Relaxed structures: MnPd3Al4

In MnPd3Al4, one Mn atom in 4 was replaced by Fe, Co or Re. All runs used one cell of 32 atoms, in which the atoms and the lattice relaxed.

MnPd3Al4 (P4/mmm), spin-polarized, relaxed in r2SCAN (doubtful):
{"group": "P4/mmm", "cell": {"a": 2.974, "c": 12.814}, "sites": [["Al", "2h", 0.5, 0.5, 0.1268], ["Al", "2h", 0.5, 0.5, 0.3761], ["Mn", "1a", 0, 0, 0], ["Pd", "1b", 0, 0, 0.5], ["Pd", "2g", 0, 0, 0.2518]]}

Fe substituting for Mn in MnPd3Al4 (P4/mmm), 1 in 4, spin-polarized, relaxed in PBEsol:
{"group": "I4/mmm", "cell": {"a": 5.931, "c": 24.623}, "sites": [["Al", "16m", 0.2459, 0.2459, 0.0558], ["Al", "16m", 0.2482, 0.2482, 0.3142], ["Fe", "2a", 0, 0, 0], ["Mn", "2b", 0, 0, 0.5], ["Mn", "4c", 0, 0.5, 0], ["Pd", "4d", 0, 0.5, 0.25], ["Pd", "4e", 0, 0, 0.1226], ["Pd", "4e", 0, 0, 0.2489], ["Pd", "4e", 0, 0, 0.3796], ["Pd", "8g", 0, 0.5, 0.1213]]}

Fe substituting for Mn in MnPd3Al4 (P4/mmm), 1 in 4, spin-polarized, relaxed in r2SCAN (doubtful):
{"group": "I4/mmm", "cell": {"a": 5.938, "c": 25.578}, "sites": [["Al", "16m", 0.2481, 0.2481, 0.0628], ["Al", "16m", 0.25, 0.25, 0.1878], ["Fe", "2a", 0, 0, 0], ["Mn", "2b", 0, 0, 0.5], ["Mn", "4c", 0, 0.5, 0], ["Pd", "4d", 0, 0.5, 0.25], ["Pd", "4e", 0, 0, 0.1258], ["Pd", "4e", 0, 0, 0.2504], ["Pd", "4e", 0, 0, 0.3746], ["Pd", "8g", 0, 0.5, 0.1248]]}

Co substituting for Mn in MnPd3Al4 (P4/mmm), 1 in 4, spin-polarized, relaxed in PBEsol:
{"group": "I4/mmm", "cell": {"a": 5.924, "c": 24.637}, "sites": [["Al", "16m", 0.2466, 0.2466, 0.0556], ["Al", "16m", 0.2493, 0.2493, 0.1858], ["Co", "2a", 0, 0, 0], ["Mn", "2b", 0, 0, 0.5], ["Mn", "4c", 0, 0.5, 0], ["Pd", "4d", 0, 0.5, 0.25], ["Pd", "4e", 0, 0, 0.1218], ["Pd", "4e", 0, 0, 0.2517], ["Pd", "4e", 0, 0, 0.3787], ["Pd", "8g", 0, 0.5, 0.1208]]}

Co substituting for Mn in MnPd3Al4 (P4/mmm), 1 in 4, spin-polarized, relaxed in r2SCAN (doubtful):
{"group": "I4/mmm", "cell": {"a": 5.978, "c": 25.002}, "sites": [["Al", "16m", 0.2445, 0.2445, 0.0604], ["Al", "16m", 0.2484, 0.2484, 0.3129], ["Co", "2a", 0, 0, 0], ["Mn", "2b", 0, 0, 0.5], ["Mn", "4c", 0, 0.5, 0], ["Pd", "4d", 0, 0.5, 0.25], ["Pd", "4e", 0, 0, 0.1253], ["Pd", "4e", 0, 0, 0.2495], ["Pd", "4e", 0, 0, 0.377], ["Pd", "8g", 0, 0.5, 0.1233]]}

Re substituting for Mn in MnPd3Al4 (P4/mmm), 1 in 4, spin-polarized, relaxed in PBEsol:
{"group": "I4/mmm", "cell": {"a": 5.955, "c": 24.843}, "sites": [["Al", "16m", 0.2462, 0.2462, 0.4411], ["Al", "16m", 0.2496, 0.2496, 0.1868], ["Mn", "2b", 0, 0, 0.5], ["Mn", "4c", 0, 0.5, 0], ["Pd", "4d", 0, 0.5, 0.25], ["Pd", "4e", 0, 0, 0.1229], ["Pd", "4e", 0, 0, 0.2499], ["Pd", "4e", 0, 0, 0.3769], ["Pd", "8g", 0, 0.5, 0.1234], ["Re", "2a", 0, 0, 0]]}

Re substituting for Mn in MnPd3Al4 (P4/mmm), 1 in 4, spin-polarized, relaxed in r2SCAN (doubtful):
{"group": "I4/mmm", "cell": {"a": 5.928, "c": 25.798}, "sites": [["Al", "16m", 0.2458, 0.2458, 0.1881], ["Al", "16m", 0.2492, 0.2492, 0.0635], ["Mn", "2b", 0, 0, 0.5], ["Mn", "4c", 0, 0.5, 0], ["Pd", "4d", 0, 0.5, 0.25], ["Pd", "4e", 0, 0, 0.1237], ["Pd", "4e", 0, 0, 0.2548], ["Pd", "4e", 0, 0, 0.3748], ["Pd", "8g", 0, 0.5, 0.1271], ["Re", "2a", 0, 0, 0]]}
